Crystal record: GePb2C3 (P3m1)

GePb2C3 was built from GeSi2C3 (P3m1; itself made from C by substitution) by replacing Si by Pb.

VASP relaxed the cell in rev-vdW-DF2, with PBE PAW potentials (C, Ge_d, Pb_d), a 520 eV cutoff, Gaussian smearing of 0.1 eV.

Computing times, on virtual CPUs of a shared server
Method | k-points | One run
rev-vdW-DF2 (VASP) | 16×16×4 | 4.2 min on 1 CPU
r2SCAN+rVV10 (VASP) | 16×16×4 | 7.1 min on 2 CPUs
One run is the wall time to compute the 6-atom cell from scratch, at fixed geometry with those k-points, plus any analysis of its bands, orbitals and charges, which differs between methods.

A machine-learned potential finds that this structure, once disturbed, distorts and gains at least 616 meV per atom. The density of states is a broadened average over interpolated bands, and can be 20% or more from the value at the Fermi level itself. The formation energy's elemental references include diamond-cubic C.

Formation energy (eV/atom): rev-vdW-DF2 gives 1.339
Volume per atom (Å³): rev-vdW-DF2 gives 16.53
Density of states at E_F (states/eV per atom): rev-vdW-DF2 gives 0.30

It has no band gap in rev-vdW-DF2, and the states at the Fermi level are mainly C p and Pb p.

In rev-vdW-DF2 it is unstable against its elements.

data_GePb2C3
_symmetry_space_group_name_H-M 'P3m1'
_symmetry_Int_Tables_number 156
_cell_length_a 3.121
_cell_length_b 3.121
_cell_length_c 11.762
_cell_angle_alpha 90
_cell_angle_beta 90
_cell_angle_gamma 120
loop_
_atom_site_label
_atom_site_fract_x
_atom_site_fract_y
_atom_site_fract_z
C1 0.6667 0.3333 0.1807
C2 0.6667 0.3333 0.3011
C3 0.3333 0.6667 0.3481
Pb1 0 0 0.0598
Pb2 0.3333 0.6667 0.5529
Ge1 0 0 0.8072